Relaxed structures: In4N2PSb

In In4N2PSb, one Sb atom in 4 was replaced by Ru, Sn or Te. All runs used one cell of 32 atoms, in which the atoms and the lattice relaxed.

In4N2PSb (Amm2), relaxed in r2SCAN:
{"group": "Amm2", "cell": {"a": 3.848, "b": 8.011, "c": 11.461}, "sites": [["In", "2b", 0.5, 0, 0.4798], ["In", "2b", 0.5, 0, 0.9584], ["In", "4d", 0, 0.2353, 0.7768], ["N", "4e", 0.5, 0.2497, 0.3759], ["P", "2a", 0, 0, 0.6263], ["Sb", "2a", 0, 0, 0.13]]}

In4N2PSb (Amm2), relaxed in PBEsol:
{"group": "Amm2", "cell": {"a": 3.798, "b": 7.988, "c": 11.483}, "sites": [["In", "2b", 0.5, 0, 0.4797], ["In", "2b", 0.5, 0, 0.9569], ["In", "4d", 0, 0.2348, 0.7765], ["N", "4e", 0.5, 0.2487, 0.3764], ["P", "2a", 0, 0, 0.627], ["Sb", "2a", 0, 0, 0.1306]]}

In4N2PSb (Amm2), relaxed in HSE06:
{"group": "Amm2", "cell": {"a": 3.858, "b": 7.969, "c": 11.407}, "sites": [["In", "2b", 0.5, 0, 0.4797], ["In", "2b", 0.5, 0, 0.9599], ["In", "4d", 0, 0.2356, 0.777], ["N", "4e", 0.5, 0.2497, 0.8755], ["P", "2a", 0, 0, 0.6255], ["Sb", "2a", 0, 0, 0.1297]]}

Ru substituting for Sb in In4N2PSb (Amm2), 1 in 4, relaxed in r2SCAN:
32
Lattice="0 -7.7428 -0.0005 7.1125 -3.871 6.1815 -7.1125 3.8718 6.182" pbc="T T T"
P 0 -5.127 1.532
Ru 0 -7.303 1.615
In -3.452 -2.043 3.336
In 3.452 -2.043 3.336
In -3.477 -5.683 3.405
In 3.477 -5.683 3.405
In 0 -1.64 3.516
In 0 -6.059 4.03
N -1.868 -1.904 4.831
N 1.868 -1.904 4.831
N -1.944 -5.769 4.963
N 1.944 -5.769 4.963
In -5.668 -3.808 5.462
In 5.668 -3.808 5.462
In 5.609 -7.731 5.596
In -5.609 0.012 5.597
In -2.175 -3.791 5.931
In 2.175 -3.791 5.931
In 2.042 -7.783 6.094
In -2.042 -0.04 6.094
P 0 -7.715 7.626
Sb 0 -3.813 7.586
P 4.035 -7.76 7.723
P -4.035 -0.017 7.724
Sb -4.386 -3.832 7.926
Sb 4.386 -3.832 7.926
In 0 -5.845 9.311
In 0 -1.813 9.355
N -1.796 -5.778 10.578
N 1.796 -5.778 10.578
N -1.765 -1.886 10.652
N 1.765 -1.886 10.652

Ru substituting for Sb in In4N2PSb (Amm2), 1 in 4, relaxed in PBEsol:
32
Lattice="0 -7.6429 0.0144 7.0623 -3.833 6.2109 -7.0623 3.8099 6.1965" pbc="T T T"
P 0 -5.029 1.546
Ru 0 -7.216 1.628
In -3.453 -5.616 3.446
In 3.453 -5.616 3.446
In -3.426 -2.053 3.357
In 3.426 -2.053 3.357
In 0 -1.639 3.526
In 0 -6.001 4.047
N -1.851 -1.896 4.847
N 1.851 -1.896 4.847
N -1.931 -5.72 5.001
N 1.931 -5.72 5.001
In -5.623 -3.742 5.497
In 5.623 -3.742 5.497
In 5.58 -7.623 5.616
In -5.58 0.02 5.601
In -2.198 -3.757 5.967
In 2.198 -3.757 5.967
In 2.048 -7.703 6.132
In -2.048 -0.06 6.117
Sb 0 -3.767 7.59
P 0 -7.627 7.652
P -4.054 -0.061 7.745
P 4.054 -7.704 7.759
Sb -4.388 -3.809 7.979
Sb 4.388 -3.809 7.979
In 0 -5.773 9.349
In 0 -1.795 9.393
N -1.78 -5.705 10.619
N 1.78 -5.705 10.619
N -1.747 -1.865 10.696
N 1.747 -1.865 10.696

Ru substituting for Sb in In4N2PSb (Amm2), 1 in 4, relaxed in HSE06:
32
Lattice="0 -7.7351 -0.0106 7.0919 -3.8591 6.1536 -7.0919 3.876 6.1641" pbc="T T T"
P 0 -5.111 1.503
Ru 0 -7.269 1.6
In -3.435 -2.029 3.309
In 3.435 -2.029 3.309
In -3.464 -5.667 3.39
In 3.464 -5.667 3.39
In 0 -1.614 3.492
In 0 -6.043 4.01
N -1.862 -1.897 4.808
N 1.862 -1.897 4.808
N -1.934 -5.747 4.942
N 1.934 -5.747 4.942
In -5.647 -3.81 5.444
In 5.647 -3.81 5.444
In 5.577 -7.734 5.55
In -5.577 0.001 5.561
In -2.161 -3.774 5.908
In 2.161 -3.774 5.908
In 2.038 -7.77 6.061
In -2.038 -0.035 6.072
P 0 -7.702 7.586
Sb 0 -3.805 7.568
P 4.031 -7.741 7.684
P -4.031 -0.006 7.695
Sb -4.374 -3.798 7.901
Sb 4.374 -3.798 7.901
In 0 -5.84 9.273
In 0 -1.804 9.323
N -1.796 -5.778 10.526
N 1.796 -5.778 10.526
N -1.759 -1.881 10.614
N 1.759 -1.881 10.614

Sn substituting for Sb in In4N2PSb (Amm2), 1 in 4, relaxed in r2SCAN:
{"group": "Imm2", "cell": {"a": 7.947, "b": 15.14, "c": 11.639}, "sites": [["In", "4c", 0.229, 0.5, 0.2102], ["In", "4c", 0.2484, 0, 0.2337], ["In", "4d", 0, 0.1066, 0.0627], ["In", "4d", 0, 0.126, 0.5181], ["In", "4d", 0, 0.3584, 0.0278], ["In", "4d", 0, 0.375, 0.5193], ["In", "8e", 0.24, 0.2506, 0.2248], ["N", "8e", 0.2401, 0.3761, 0.6296], ["N", "8e", 0.2461, 0.3714, 0.1167], ["P", "2a", 0, 0, 0.3735], ["P", "2b", 0, 0.5, 0.3706], ["P", "4d", 0, 0.2499, 0.3708], ["Sb", "2b", 0, 0.5, 0.8857], ["Sb", "4d", 0, 0.2173, 0.872], ["Sn", "2a", 0, 0, 0.8562]]}

Sn substituting for Sb in In4N2PSb (Amm2), 1 in 4, relaxed in PBEsol:
{"group": "Imm2", "cell": {"a": 7.893, "b": 15.054, "c": 11.622}, "sites": [["In", "4c", 0.2292, 0.5, 0.791], ["In", "4c", 0.2488, 0.5, 0.2657], ["In", "4d", 0, 0.1064, 0.9347], ["In", "4d", 0, 0.1257, 0.4827], ["In", "4d", 0, 0.3564, 0.9721], ["In", "4d", 0, 0.3749, 0.4816], ["In", "8e", 0.241, 0.2505, 0.7752], ["N", "8e", 0.2379, 0.3762, 0.3702], ["N", "8e", 0.2474, 0.3713, 0.8837], ["P", "2a", 0, 0, 0.6285], ["P", "2b", 0, 0.5, 0.6308], ["P", "4d", 0, 0.2497, 0.63], ["Sb", "2b", 0, 0.5, 0.111], ["Sb", "4d", 0, 0.2149, 0.1276], ["Sn", "2a", 0, 0, 0.1419]]}

Sn substituting for Sb in In4N2PSb (Amm2), 1 in 4, relaxed in HSE06:
{"group": "Imm2", "cell": {"a": 7.974, "b": 15.115, "c": 11.554}, "sites": [["In", "4c", 0.2281, 0.5, 0.2132], ["In", "4c", 0.2468, 0, 0.2332], ["In", "4d", 0, 0.1077, 0.0594], ["In", "4d", 0, 0.1257, 0.5199], ["In", "4d", 0, 0.3597, 0.0282], ["In", "4d", 0, 0.3755, 0.5197], ["In", "8e", 0.2382, 0.2506, 0.2248], ["N", "8e", 0.2432, 0.3761, 0.6292], ["N", "8e", 0.2447, 0.3717, 0.1174], ["P", "2a", 0, 0, 0.374], ["P", "2b", 0, 0.5, 0.3719], ["P", "4d", 0, 0.2496, 0.372], ["Sb", "2b", 0, 0.5, 0.8835], ["Sb", "4d", 0, 0.2195, 0.8701], ["Sn", "2a", 0, 0, 0.8536]]}

Te substituting for Sb in In4N2PSb (Amm2), 1 in 4, relaxed in r2SCAN:
{"group": "Imm2", "cell": {"a": 7.963, "b": 15.834, "c": 11.249}, "sites": [["In", "4c", 0.231, 0.5, 0.7844], ["In", "4c", 0.2387, 0, 0.7757], ["In", "4d", 0, 0.1252, 0.4811], ["In", "4d", 0, 0.1272, 0.9573], ["In", "4d", 0, 0.3733, 0.9648], ["In", "4d", 0, 0.3749, 0.4799], ["In", "8e", 0.2376, 0.2503, 0.7775], ["N", "8e", 0.2479, 0.1247, 0.3751], ["N", "8e", 0.249, 0.3759, 0.3745], ["P", "2a", 0, 0, 0.6245], ["P", "2b", 0, 0.5, 0.6259], ["P", "4d", 0, 0.2502, 0.625], ["Sb", "2b", 0, 0.5, 0.1245], ["Sb", "4d", 0, 0.2475, 0.1264], ["Te", "2a", 0, 0, 0.1278]]}

Te substituting for Sb in In4N2PSb (Amm2), 1 in 4, relaxed in PBEsol:
{"group": "Imm2", "cell": {"a": 7.942, "b": 15.581, "c": 11.315}, "sites": [["In", "4c", 0.2305, 0.5, 0.2175], ["In", "4c", 0.2361, 0, 0.2235], ["In", "4d", 0, 0.1252, 0.5193], ["In", "4d", 0, 0.1285, 0.043], ["In", "4d", 0, 0.3746, 0.0387], ["In", "4d", 0, 0.3748, 0.5207], ["In", "8e", 0.236, 0.2502, 0.2227], ["N", "8e", 0.2472, 0.1247, 0.6248], ["N", "8e", 0.2489, 0.3756, 0.6246], ["P", "2a", 0, 0, 0.3749], ["P", "2b", 0, 0.5, 0.3743], ["P", "4d", 0, 0.2503, 0.3746], ["Sb", "2b", 0, 0.5, 0.8723], ["Sb", "4d", 0, 0.2497, 0.8717], ["Te", "2a", 0, 0, 0.8723]]}

Te substituting for Sb in In4N2PSb (Amm2), 1 in 4, relaxed in HSE06:
{"group": "Imm2", "cell": {"a": 7.933, "b": 15.792, "c": 11.241}, "sites": [["In", "4c", 0.2311, 0.5, 0.2157], ["In", "4c", 0.2388, 0, 0.2243], ["In", "4d", 0, 0.1252, 0.519], ["In", "4d", 0, 0.1271, 0.0423], ["In", "4d", 0, 0.3733, 0.0349], ["In", "4d", 0, 0.3749, 0.5202], ["In", "8e", 0.2377, 0.2504, 0.2225], ["N", "8e", 0.2481, 0.1247, 0.625], ["N", "8e", 0.2494, 0.3759, 0.6255], ["P", "2a", 0, 0, 0.3756], ["P", "2b", 0, 0.5, 0.3742], ["P", "4d", 0, 0.2502, 0.3752], ["Sb", "2b", 0, 0.5, 0.8757], ["Sb", "4d", 0, 0.2474, 0.8737], ["Te", "2a", 0, 0, 0.8722]]}
